Computed properties of Fe2Co5Ni2Si (P4/mmm)

This crystal was modelled from Fe2Pt5Ni2Si (P4/mmm; itself made from Pt5Ni4Ge by substitution) by replacing Pt by Co.

Method
Quantum ESPRESSO relaxed the cell in PBEsol, with GBRV 1.5 ultrasoft PBEsol pseudopotentials, cutoffs of 45 Ry for the orbitals and 360 Ry for the density, and Gaussian smearing of 0.1 eV. A copy was also relaxed with the machine-learned potential PET-OMat-S, OFR2 (VASP) and LDA (VASP).

Computing times, on virtual CPUs of a shared AMD EPYC server
Method | k-points | One run
PBEsol (Quantum ESPRESSO) | 12×12×2 | 4 min on 8 CPUs
LDA (VASP) | 12×12×2 | not given
r2SCAN (VASP) | 12×12×2 | not given
OFR2 (VASP) | 12×12×2 | not given
PET-OMat-S | n/a | under 1 s on 1 CPU
PBEsol+DMFT (w2dynamics) | 14×14×2 | not given
One run is the wall time to compute the 10-atom cell from scratch, at fixed geometry with those k-points, plus any analysis of its bands, orbitals and charges, which differs between methods. DMFT's k-points and times are for primitive cells, which can have fewer atoms, and one run covers its bands and all the iterations of its loop.

The properties listed below are for a state with no moment on Co, Fe or Ni. OFR2 is an orbital-free form of r2SCAN, made for metals, which takes the density's Laplacian in place of the kinetic energy density. The density of states is a broadened average over interpolated bands, and can be 20% or more from the value at the Fermi level itself.

Structure
data_Fe2Co5Ni2Si
_symmetry_space_group_name_H-M 'P4/mmm'
_symmetry_Int_Tables_number 123
_cell_length_a 2.45
_cell_length_b 2.45
_cell_length_c 16.75
_cell_angle_alpha 90
_cell_angle_beta 90
_cell_angle_gamma 90
loop_
_atom_site_label
_atom_site_fract_x
_atom_site_fract_y
_atom_site_fract_z
Si1 0 0 0
Fe1 0 0 0.1984
Ni1 0 0 0.3988
Co1 0.5 0.5 0.0954
Co2 0.5 0.5 0.2943
Co3 0.5 0.5 0.5

Stability
At 0 K, PET-OMat-S finds no imaginary vibration at the zone centre. In PBEsol it is unstable against its elements.

Properties
Method | Formation energy (eV/atom) | Volume per atom (Å³) | Bulk modulus (GPa) | Density of states at E_F (states/eV per atom)
PBEsol | 0.026 | 10.05 | n/a | 1.84
PET-OMat-S | −0.086 | 10.99 | 190 | n/a
OFR2 | 0.089 | 10.04 | n/a | 1.81
LDA | −0.077 | 9.81 | n/a | 1.82

It has no band gap in PBEsol, and the states at the Fermi level are mainly Co d, Fe d and Ni d. Dynamical mean-field theory (PBEsol+DMFT in w2dynamics; U = 7.3 eV and J = 0.88 eV on Co d; U = 6.6 eV and J = 0.82 eV on Fe d; U = 8.5 eV and J = 0.93 eV on Ni d) describes the paramagnet at 600 K. Such results depend on U and J. The paramagnet is a metal whose quasiparticles are damped, so its mass enhancement is rough. It has a mass enhancement of 2.2 and unscreened d moments of up to 1.2 μB.